Relaxed structures: Ba2ScTaO6

In Ba2ScTaO6, every Sc atom was replaced by Al, Fe or Bi. Each began in the structure of Ba2ScTaO6, and the atoms and the lattice relaxed within its symmetry.

Ba2BiTaO6 (P4/mmm), unstable to distortion according to a learned potential, relaxed in PBEsol (VASP):
{"group": "P4/mmm", "cell": {"a": 4.268, "c": 8.581}, "sites": [["Ba", "2h", 0.5, 0.5, 0.2475], ["Bi", "1a", 0, 0, 0], ["O", "2e", 0, 0.5, 0.5], ["O", "2f", 0, 0.5, 0], ["O", "2g", 0, 0, 0.2759], ["Ta", "1b", 0, 0, 0.5]]}

Ba2FeTaO6 (P4/mmm), held on the lattice of Ba2ScTaO6, spin-polarized, relaxed in PBEsol (VASP):
{"group": "P4/mmm", "cell": {"a": 4.085, "c": 8.278}, "sites": [["Ba", "2h", 0.5, 0.5, 0.2263], ["Fe", "1a", 0, 0, 0], ["O", "2e", 0, 0.5, 0.5], ["O", "2f", 0, 0.5, 0], ["O", "2g", 0, 0, 0.263], ["Ta", "1b", 0, 0, 0.5]]}
